Relaxed structures: Cs2AgSbCl6

In Cs2AgSbCl6, one Cl atom in 18 was replaced by S, Br or Te. All runs used one cell of 30 atoms, in which the atoms and the lattice relaxed.

Cs2AgSbCl6 (I4/mmm), relaxed in PBEsol (VASP):
{"group": "I4/mmm", "cell": {"a": 7.47, "c": 10.567}, "sites": [["Ag", "2b", 0, 0, 0.5], ["Cl", "4e", 0, 0, 0.2497], ["Cl", "8h", 0.2498, 0.2498, 0], ["Cs", "4d", 0, 0.5, 0.25], ["Sb", "2a", 0, 0, 0]]}

S substituting for Cl in Cs2AgSbCl6 (I4/mmm), 1 in 18, relaxed in PBEsol (VASP):
30
Lattice="-3.7244 -3.7244 -5.2671 -3.7244 -3.7244 5.2671 -7.3445 14.7933 0" pbc="T T T"
Cl -7.435 -0.014 -2.617
Cs -3.69 -0.035 -2.634
Cs -7.397 3.673 -2.634
Cs -11.102 7.378 -2.634
Cl -7.359 7.359 -2.617
Cl -11.039 11.039 -2.616
Ag -3.724 -3.725 0
Cl -9.286 -1.865 0
Cl -5.601 -1.847 0
Sb -7.442 -0.006 0
Sb -0.178 0.178 0
Cl -5.584 1.837 0
S -1.843 1.843 0
Cl -9.317 1.868 0
Ag -3.605 3.605 0
Ag -11.16 3.711 0
Cl -12.934 5.485 0
Cl -9.209 5.508 0
Cl -5.47 5.47 0
Sb -7.349 7.349 0
Cl -12.888 9.189 0
Cl -9.188 9.188 0
Cl -5.508 9.209 0
Cl -9.189 12.888 0
Cl -7.435 -0.014 2.617
Cs -3.69 -0.035 2.634
Cs -7.397 3.673 2.634
Cs -11.102 7.378 2.634
Cl -7.359 7.359 2.617
Cl -11.039 11.039 2.616

Br substituting for Cl in Cs2AgSbCl6 (I4/mmm), 1 in 18, relaxed in PBEsol (VASP):
30
Lattice="-3.7357 -3.7357 -5.2831 -3.7357 -3.7357 5.2831 -7.5573 15.0287 0" pbc="T T T"
Cs -3.744 0.009 -2.642
Cl -7.527 0.055 -2.634
Cs -7.52 3.784 -2.642
Cs -11.267 7.532 -2.642
Cl -7.531 7.531 -2.64
Cl -11.256 11.256 -2.642
Ag -3.742 -3.729 0
Cl -9.389 -1.807 0
Cl -5.624 -1.847 0
Sb -7.51 0.039 0
Cl -9.374 1.902 0
Cl -5.664 1.918 0
Br -1.912 1.912 0
Ag -11.246 3.774 0
Ag -3.838 3.838 0
Cl -13.118 5.646 0
Cl -9.397 5.664 0
Cl -5.676 5.676 0
Sb -14.975 7.504 0
Sb -7.545 7.545 0
Cl -13.124 9.388 0
Cl -9.404 9.404 0
Cl -5.664 9.397 0
Cl -9.388 13.124 0
Cs -3.744 0.009 2.642
Cl -7.527 0.055 2.634
Cs -7.52 3.784 2.642
Cs -11.267 7.532 2.642
Cl -7.531 7.531 2.64
Cl -11.256 11.256 2.642

Te substituting for Cl in Cs2AgSbCl6 (I4/mmm), 1 in 18, relaxed in PBEsol (VASP):
30
Lattice="-3.7188 -3.7404 -5.3029 -3.7188 -3.7417 5.3039 -7.4984 15.0252 -0.0019" pbc="T T T"
Cs -3.817 -0.156 -2.828
Cs -7.466 3.832 -2.663
Cl -7.498 0.151 -2.618
Cs -11.19 7.515 -2.637
Cl -7.458 7.533 -2.632
Cl -11.106 11.169 -2.64
Ag -3.743 -3.72 0.001
Cl -9.254 -1.8 0.001
Cl -5.56 -1.756 -0.002
Sb -0.057 -0.007 0.001
Sb -7.463 0.119 -0.002
Te -2.267 1.624 0.007
Cl -9.42 1.89 0.001
Cl -5.774 2.112 -0.006
Ag -11.198 3.815 -0.002
Ag -3.767 3.897 -0.002
Cl -9.242 5.604 -0.002
Cl -12.927 5.668 -0.003
Cl -5.502 5.762 -0.006
Sb -7.477 7.553 -0.002
Cl -9.378 9.303 0
Cl -13.08 9.398 0
Cl -5.672 9.459 -0.003
Cl -9.161 12.911 -0.001
Cl -7.491 0.15 2.613
Cs -11.189 7.515 2.634
Cl -7.455 7.529 2.627
Cl -11.11 11.172 2.638
Cs -7.466 3.831 2.657
Cs -3.82 -0.161 2.835
